Relaxed structures: Mg4AgCu

Films of Mg4AgCu with (100) faces were cut to different thicknesses. Each has the bulk's composition, and bare surfaces. The in-plane lattice was held at the bulk's, and all atoms relaxed.

Mg4AgCu (I422), relaxed in r2SCAN:
{"group": "I422", "cell": {"a": 6.521, "c": 5.398}, "sites": [["Ag", "2b", 0, 0, 0.5], ["Cu", "2a", 0, 0, 0], ["Mg", "8j", 0.1676, 0.3324, 0.25]]}

Mg4AgCu (I422), relaxed in PBEsol:
{"group": "I422", "cell": {"a": 6.512, "c": 5.361}, "sites": [["Ag", "2b", 0, 0, 0.5], ["Cu", "2a", 0, 0, 0], ["Mg", "8j", 0.1675, 0.3325, 0.25]]}

Mg4AgCu (I422), relaxed in r2SCAN+rVV10:
{"group": "I422", "cell": {"a": 6.504, "c": 5.378}, "sites": [["Ag", "2b", 0, 0, 0.5], ["Cu", "2a", 0, 0, 0], ["Mg", "8j", 0.1672, 0.3328, 0.25]]}

The (100) surface of Mg4AgCu (I422), 6.5 Å film, relaxed in r2SCAN:
12
Lattice="6.5208 0 0 0 5.3981 0 0 0 18.4311" pbc="T T F"
Mg 5.398 1.478 6.706
Mg 1.123 3.92 6.706
Ag 3.26 0 7.53
Cu 3.26 2.699 7.713
Mg 1.108 1.327 8.648
Mg 5.413 4.072 8.648
Mg 4.369 1.373 9.783
Mg 2.152 4.026 9.783
Cu 0 0 10.718
Ag 0 2.699 10.901
Mg 2.137 1.221 11.726
Mg 4.383 4.177 11.726

The (100) surface of Mg4AgCu (I422), 6.5 Å film, relaxed in PBEsol:
12
Lattice="6.5115 0 0 0 5.3623 0 0 0 18.4311" pbc="T T F"
Mg 5.374 1.466 6.689
Mg 1.137 3.897 6.689
Ag 3.256 0 7.561
Cu 3.256 2.681 7.73
Mg 1.099 1.321 8.635
Mg 5.413 4.042 8.635
Mg 4.354 1.361 9.797
Mg 2.157 4.002 9.797
Cu 0 0 10.701
Ag 0 2.681 10.87
Mg 2.118 1.215 11.742
Mg 4.393 4.147 11.742

The (100) surface of Mg4AgCu (I422), 6.5 Å film, relaxed in r2SCAN+rVV10:
12
Lattice="6.5035 0 0 0 5.3786 0 0 0 18.4311" pbc="T T F"
Mg 5.383 1.47 6.698
Mg 1.121 3.908 6.698
Ag 3.252 0 7.54
Cu 3.252 2.689 7.717
Mg 1.101 1.323 8.647
Mg 5.402 4.055 8.647
Mg 4.353 1.366 9.784
Mg 2.15 4.012 9.784
Cu 0 0 10.714
Ag 0 2.689 10.891
Mg 2.131 1.219 11.733
Mg 4.373 4.16 11.733

The (100) surface of Mg4AgCu (I422), 9.7 Å film, relaxed in r2SCAN:
18
Lattice="6.5208 0 0 0 5.3981 0 0 0 21.6781" pbc="T T F"
Mg 5.425 1.493 6.681
Mg 1.096 3.906 6.681
Ag 3.26 0 7.471
Cu 3.26 2.699 7.658
Mg 1.123 1.315 8.667
Mg 5.398 4.083 8.667
Mg 4.336 1.341 9.744
Mg 2.185 4.057 9.744
Cu 0 0 10.839
Ag 0 2.699 10.839
Mg 2.185 1.341 11.934
Mg 4.336 4.057 11.934
Mg 5.398 1.315 13.011
Mg 1.123 4.083 13.011
Cu 3.26 2.699 14.02
Ag 3.26 0 14.207
Mg 1.096 1.493 14.997
Mg 5.425 3.906 14.997

The (100) surface of Mg4AgCu (I422), 9.7 Å film, relaxed in PBEsol:
18
Lattice="6.5115 0 0 0 5.3623 0 0 0 21.6781" pbc="T T F"
Mg 5.396 1.49 6.658
Mg 1.116 3.873 6.658
Ag 3.256 0 7.501
Cu 3.256 2.681 7.68
Mg 1.106 1.307 8.657
Mg 5.405 4.055 8.657
Mg 4.333 1.332 9.753
Mg 2.178 4.031 9.753
Cu 0 0 10.839
Ag 0 2.681 10.839
Mg 2.178 1.332 11.926
Mg 4.333 4.031 11.926
Mg 5.405 1.307 13.021
Mg 1.106 4.055 13.021
Cu 3.256 2.681 13.998
Ag 3.256 0 14.177
Mg 1.116 1.49 15.02
Mg 5.396 3.873 15.02

The (100) surface of Mg4AgCu (I422), 9.7 Å film, relaxed in r2SCAN+rVV10:
18
Lattice="6.5035 0 0 0 5.3786 0 0 0 21.6781" pbc="T T F"
Mg 5.407 1.485 6.671
Mg 1.096 3.893 6.671
Ag 3.252 0 7.481
Cu 3.252 2.689 7.664
Mg 1.113 1.312 8.667
Mg 5.391 4.067 8.667
Mg 4.323 1.336 9.746
Mg 2.18 4.043 9.746
Cu 0 0 10.839
Ag 0 2.689 10.839
Mg 2.18 1.336 11.932
Mg 4.323 4.043 11.932
Mg 5.391 1.312 13.011
Mg 1.113 4.067 13.011
Cu 3.252 2.689 14.014
Ag 3.252 0 14.197
Mg 1.096 1.485 15.007
Mg 5.407 3.893 15.007

The (100) surface of Mg4AgCu (I422), 13.0 Å film, relaxed in r2SCAN:
24
Lattice="6.5208 0 0 0 5.3981 0 0 0 24.9251" pbc="T T F"
Mg 5.413 1.51 6.629
Mg 1.107 3.888 6.629
Ag 3.26 0 7.428
Cu 3.26 2.699 7.627
Mg 1.127 1.314 8.619
Mg 5.394 4.084 8.619
Mg 4.322 1.346 9.723
Mg 2.199 4.052 9.723
Cu 0 0 10.78
Ag 0 2.699 10.768
Mg 2.169 1.35 11.951
Mg 4.352 4.048 11.951
Mg 5.43 1.349 12.975
Mg 1.091 4.049 12.975
Cu 3.26 2.699 14.145
Ag 3.26 0 14.157
Mg 1.062 1.353 15.202
Mg 5.459 4.046 15.202
Mg 4.388 1.385 16.306
Mg 2.133 4.013 16.306
Cu 0 0 17.298
Ag 0 2.699 17.497
Mg 2.153 1.189 18.296
Mg 4.368 4.209 18.296

The (100) surface of Mg4AgCu (I422), 13.0 Å film, relaxed in PBEsol:
24
Lattice="6.5115 0 0 0 5.3623 0 0 0 24.9251" pbc="T T F"
Mg 5.381 1.503 6.608
Mg 1.13 3.86 6.608
Ag 3.256 0 7.466
Cu 3.256 2.681 7.655
Mg 1.11 1.309 8.614
Mg 5.401 4.053 8.614
Mg 4.321 1.334 9.734
Mg 2.19 4.028 9.734
Cu 0 0 10.784
Ag 0 2.681 10.775
Mg 2.164 1.341 11.948
Mg 4.347 4.022 11.948
Mg 5.42 1.341 12.977
Mg 1.092 4.022 12.977
Ag 3.256 0 14.15
Cu 3.256 2.681 14.141
Mg 1.066 1.347 15.191
Mg 5.446 4.015 15.191
Mg 4.366 1.372 16.311
Mg 2.145 3.99 16.311
Cu 0 0 17.27
Ag 0 2.681 17.459
Mg 2.126 1.178 18.317
Mg 4.386 4.184 18.317

The (100) surface of Mg4AgCu (I422), 13.0 Å film, relaxed in r2SCAN+rVV10:
24
Lattice="6.5035 0 0 0 5.3786 0 0 0 24.9251" pbc="T T F"
Mg 5.396 1.5 6.629
Mg 1.107 3.878 6.629
Ag 3.252 0 7.448
Cu 3.252 2.689 7.641
Mg 1.118 1.31 8.627
Mg 5.385 4.068 8.627
Mg 4.31 1.34 9.734
Mg 2.194 4.038 9.734
Cu 0 0 10.786
Ag 0 2.689 10.774
Mg 2.165 1.345 11.949
Mg 4.338 4.033 11.949
Mg 5.417 1.344 12.976
Mg 1.086 4.034 12.976
Cu 3.252 2.689 14.139
Ag 3.252 0 14.151
Mg 1.058 1.349 15.191
Mg 5.445 4.029 15.191
Mg 4.37 1.379 16.298
Mg 2.133 3.999 16.298
Cu 0 0 17.284
Ag 0 2.689 17.477
Mg 2.144 1.189 18.296
Mg 4.359 4.189 18.296

The (100) surface of Mg4AgCu (I422), 16.2 Å film, relaxed in r2SCAN:
30
Lattice="6.5208 0 0 0 5.3981 0 0 0 28.172" pbc="T T F"
Mg 5.428 1.496 6.614
Mg 1.093 3.902 6.614
Ag 3.26 0 7.402
Cu 3.26 2.699 7.594
Mg 1.134 1.316 8.607
Mg 5.386 4.082 8.607
Mg 4.323 1.343 9.696
Mg 2.198 4.055 9.696
Cu 0 0 10.75
Ag 0 2.699 10.741
Mg 2.169 1.351 11.903
Mg 4.352 4.047 11.903
Mg 5.442 1.349 12.961
Mg 1.079 4.049 12.961
Ag 3.26 0 14.086
Cu 3.26 2.699 14.086
Mg 1.079 1.349 15.211
Mg 5.442 4.049 15.211
Mg 4.352 1.351 16.269
Mg 2.169 4.047 16.269
Cu 0 0 17.422
Ag 0 2.699 17.431
Mg 2.198 1.343 18.476
Mg 4.323 4.055 18.476
Mg 5.386 1.316 19.565
Mg 1.134 4.082 19.565
Cu 3.26 2.699 20.578
Ag 3.26 0 20.77
Mg 1.093 1.496 21.558
Mg 5.428 3.902 21.558

The (100) surface of Mg4AgCu (I422), 16.2 Å film, relaxed in PBEsol:
30
Lattice="6.5115 0 0 0 5.3623 0 0 0 28.172" pbc="T T F"
Mg 5.393 1.492 6.595
Mg 1.118 3.87 6.595
Ag 3.256 0 7.447
Cu 3.256 2.681 7.63
Mg 1.115 1.31 8.606
Mg 5.397 4.052 8.606
Mg 4.322 1.331 9.714
Mg 2.189 4.031 9.714
Cu 0 0 10.762
Ag 0 2.681 10.755
Mg 2.165 1.342 11.906
Mg 4.347 4.02 11.906
Mg 5.434 1.34 12.968
Mg 1.077 4.022 12.968
Ag 3.256 0 14.086
Cu 3.256 2.681 14.086
Mg 1.077 1.34 15.204
Mg 5.434 4.022 15.204
Mg 4.347 1.342 16.266
Mg 2.165 4.02 16.266
Cu 0 0 17.41
Ag 0 2.681 17.417
Mg 2.189 1.331 18.458
Mg 4.322 4.031 18.458
Mg 5.397 1.31 19.566
Mg 1.115 4.052 19.566
Cu 3.256 2.681 20.542
Ag 3.256 0 20.725
Mg 1.118 1.492 21.577
Mg 5.393 3.87 21.577

The (100) surface of Mg4AgCu (I422), 16.2 Å film, relaxed in r2SCAN+rVV10:
30
Lattice="6.5035 0 0 0 5.3786 0 0 0 28.172" pbc="T T F"
Mg 5.409 1.489 6.616
Mg 1.095 3.89 6.616
Ag 3.252 0 7.426
Cu 3.252 2.689 7.613
Mg 1.124 1.312 8.617
Mg 5.38 4.066 8.617
Mg 4.312 1.337 9.71
Mg 2.192 4.041 9.71
Cu 0 0 10.762
Ag 0 2.689 10.753
Mg 2.165 1.346 11.907
Mg 4.338 4.033 11.907
Mg 5.429 1.344 12.968
Mg 1.075 4.034 12.968
Ag 3.252 0 14.086
Cu 3.252 2.689 14.086
Mg 1.075 1.344 15.204
Mg 5.429 4.034 15.204
Mg 4.338 1.346 16.265
Mg 2.165 4.033 16.265
Cu 0 0 17.41
Ag 0 2.689 17.419
Mg 2.192 1.337 18.462
Mg 4.312 4.041 18.462
Mg 5.38 1.312 19.555
Mg 1.124 4.066 19.555
Cu 3.252 2.689 20.559
Ag 3.252 0 20.746
Mg 1.095 1.489 21.556
Mg 5.409 3.89 21.556
